Relaxed structures: MgLaRh4

One point defect at a time was put into MgLaRh4: Rh vacancy; La vacancy; Mg-on-La antisite. The perfect cell has 24 atoms. Its lattice was held, and the atoms relaxed.

MgLaRh4 (F-43m), relaxed in PBEsol:
{"group": "F-43m", "cell": {"a": 7.444}, "sites": [["La", "4a", 0, 0, 0], ["Mg", "4d", 0.25, 0.25, 0.75], ["Rh", "16e", 0.1244, 0.1244, 0.3756]]}

A neutral Rh vacancy in MgLaRh4 (F-43m), 24-atom cell, relaxed in r2SCAN:
{"group": "R3m", "cell": {"a": 10.603, "c": 12.985}, "sites": [["La", "3a", 0, 0, 0.0088], ["La", "9b", 0.1743, 0.3486, 0.3295], ["Mg", "3a", 0, 0, 0.259], ["Mg", "9b", 0.1745, 0.3489, 0.5765], ["Rh", "9b", 0.0823, 0.1647, 0.7993], ["Rh", "9b", 0.1618, 0.0809, 0.4556], ["Rh", "9b", 0.1698, 0.3395, 0.9587], ["Rh", "18c", 0.0837, 0.4161, 0.7915]]}

A neutral Rh vacancy in MgLaRh4 (F-43m), 24-atom cell, relaxed in PBEsol:
{"group": "R3m", "cell": {"a": 10.528, "c": 12.894}, "sites": [["La", "3a", 0, 0, 0.0066], ["La", "9b", 0.1731, 0.3462, 0.3305], ["Mg", "3a", 0, 0, 0.2565], ["Mg", "9b", 0.173, 0.3459, 0.5781], ["Rh", "9b", 0.0824, 0.1648, 0.7978], ["Rh", "9b", 0.1625, 0.0812, 0.4561], ["Rh", "9b", 0.1692, 0.3384, 0.9585], ["Rh", "18c", 0.084, 0.4167, 0.7915]]}

A neutral La vacancy in MgLaRh4 (F-43m), 24-atom cell, relaxed in r2SCAN:
{"group": "P-43m", "cell": {"a": 7.497}, "sites": [["La", "3c", 0, 0.5, 0.5], ["Mg", "4e", 0.1746, 0.1746, 0.8254], ["Rh", "4e", 0.375, 0.375, 0.375], ["Rh", "12i", 0.1268, 0.1268, 0.3796]]}

A neutral La vacancy in MgLaRh4 (F-43m), 24-atom cell, relaxed in PBEsol:
{"group": "P-43m", "cell": {"a": 7.444}, "sites": [["La", "3c", 0, 0.5, 0.5], ["Mg", "4e", 0.1867, 0.1867, 0.8133], ["Rh", "4e", 0.3754, 0.3754, 0.3754], ["Rh", "12i", 0.1269, 0.1269, 0.3794]]}

A neutral Mg-on-La antisite in MgLaRh4 (F-43m), 24-atom cell, relaxed in r2SCAN:
{"group": "P-43m", "cell": {"a": 7.497}, "sites": [["La", "3c", 0, 0.5, 0.5], ["Mg", "1a", 0, 0, 0], ["Mg", "4e", 0.2342, 0.2342, 0.7658], ["Rh", "4e", 0.3759, 0.3759, 0.3759], ["Rh", "12i", 0.1202, 0.1202, 0.3662]]}

A neutral Mg-on-La antisite in MgLaRh4 (F-43m), 24-atom cell, relaxed in PBEsol:
{"group": "P-43m", "cell": {"a": 7.444}, "sites": [["La", "3c", 0, 0.5, 0.5], ["Mg", "1a", 0, 0, 0], ["Mg", "4e", 0.2372, 0.2372, 0.7628], ["Rh", "4e", 0.3757, 0.3757, 0.3757], ["Rh", "12i", 0.1208, 0.1208, 0.3675]]}
